Monoclinic Hg3Zn3Te4Se2 from first principles

Hg3Zn3Te4Se2 was modelled from HgZnS2 (P3m1; itself made from HgS by substitution) by replacing S by Se, then replacing 66.7% of the Se by Te in an ordered pattern.

We optimised the atoms and lattice with plane-wave PBEsol in VASP, keeping the symmetry. We then ran the hybrid PBE0 (VASP) on the result. For comparison we relaxed it with the machine-learned potential PET-MAD-S 1.6.

Computing times, on virtual CPUs of a shared server
Method | k-points | One run
PBEsol (VASP) | 4×4×4 | 2.7 min on 4 CPUs
mBJ (VASP) | 4×4×4 | 2.1 min on 12 CPUs
PBE0 (VASP) | 2×3×3 | 12 min on 12 CPUs
PET-MAD-S 1.6 | n/a | under 1 s on 1 CPU
One run is the wall time to compute the 12-atom cell from scratch, at fixed geometry with those k-points, plus any analysis of its bands, orbitals and charges, which differs between methods.

Spin-orbit coupling is left out of the properties listed below, though the crystal holds Hg and Te.

data_Hg3Zn3Te4Se2
_symmetry_space_group_name_H-M 'Cm'
_symmetry_Int_Tables_number 8
_cell_length_a 7.503
_cell_length_b 13.02
_cell_length_c 7.177
_cell_angle_alpha 90
_cell_angle_beta 90.06
_cell_angle_gamma 90
loop_
_atom_site_label
_atom_site_fract_x
_atom_site_fract_y
_atom_site_fract_z
Te1 0.1656 0.1647 0.8886
Se1 0.6725 0 0.8923
Te2 0.0023 0.3358 0.3557
Se2 0.992 0 0.3542
Zn1 0.0097 0.3417 0.9894
Zn2 0.986 0 0.012
Hg1 0.1588 0.1595 0.5005
Hg2 0.6767 0 0.5231

Method | Band gap (eV) | Formation energy (eV/atom) | Volume per atom (Å³) | Bulk modulus (GPa)
PBEsol | 0.00 | −0.289 | 29.21 | n/a
PBE0 | 1.41 | n/a | n/a | n/a
PET-MAD-S 1.6 | n/a | −0.422 | 29.87 | 45

It has no band gap in PBEsol. Local-orbital PBE in the program CP2K has no result, as its relaxation didn't settle in 14 steps.

At 0 K, PET-MAD-S 1.6 finds no imaginary vibration at the zone centre. Its PBEsol energy of mixing from HgZnSe2 and HgZnTe2 in the P3m1 structure is +5 meV/atom.